Crystal record: K4Ni7Si2 (R-3m)

The starting structure is that of K4Au7Ge2 (R-3m), with Au replaced by Ni, and Ge replaced by Si.

VASP relaxed the atoms and the lattice in PBE, with PBE PAW potentials (Si, K_sv, Ni_pv), a 520 eV cutoff, Gaussian smearing of 0.1 eV and 6×6×6 k-points along the computed cell's own vectors. The spins are collinear and spin–orbit coupling is left out, so no moment has an orbital part. An atom's moment is the part within a sphere round it, so the atoms' moments needn't add up to the cell's. In a test, a search of spin orders like the one below ended with antiparallel spins for three in four known antiferromagnets, and with parallel ones for seven in eight ferromagnets.

Computing times, on virtual CPUs of a shared Intel Xeon server
Method | k-points | Work | Runs | Total CPU time
PBE (VASP) | 6×6×6 | 1 cell of 13 atoms, relaxed | 6 | 9.9 h
A total includes any relaxation, mostly from another method's geometry, and further runs for band edges, spin states, other properties or references, whose cells and meshes can differ.

The PBE formation energy is against the pure elements, each relaxed by the same method, and has no fitted corrections. In a test on known compounds, such values lay typically 0.05 eV per atom from measured enthalpies, and over 0.18 in one case of ten.

The crystal is trigonal, R-3m (No. 166, hexagonal axes), with a = 5.583 Å, c = 27.419 Å. These and the sites are of the conventional cell, and the computed one has 13 atoms.

Element | Site | Position | Spin moment in PBE (μB)
Si | 6c | 0, 0, 0.4554 | 0.00
K | 6c | 0, 0, 0.3127 | 0.00
K | 6c | 0, 0, 0.1857 | 0.00
Ni | 3a | 0, 0, 0 | 0.15
Ni | 18h | 0.1430, 0.2860, 0.0755 | 0.05

Property | Method and value
Net spin moment of the 13-atom cell | PBE gives 0.41 μB
Formation energy | PBE gives 0.250 eV/atom
Volume | PBE gives 18.98 Å³ per atom

In PBE the state given has parallel spins, and no gap or one of under 0.1 eV. Its spins started with sizes of 1.5 μB on Ni. The crystal was first relaxed from a start with parallel spins, and two other patterns of signs were then tried at that geometry. The first state is the one given. The nearest other had no atom with a moment of 0.1 μB or more, with a net moment of 0.00 μB for this cell, and lay within 1 meV per atom of Ni of it, above or below. So small a difference leaves the true order open. The relaxation kept the symmetry of the atoms and their starting spins. Any distortions of under 0.02 Å were then averaged out.

As the formation energy is positive, the crystal is unstable against its elements in this method.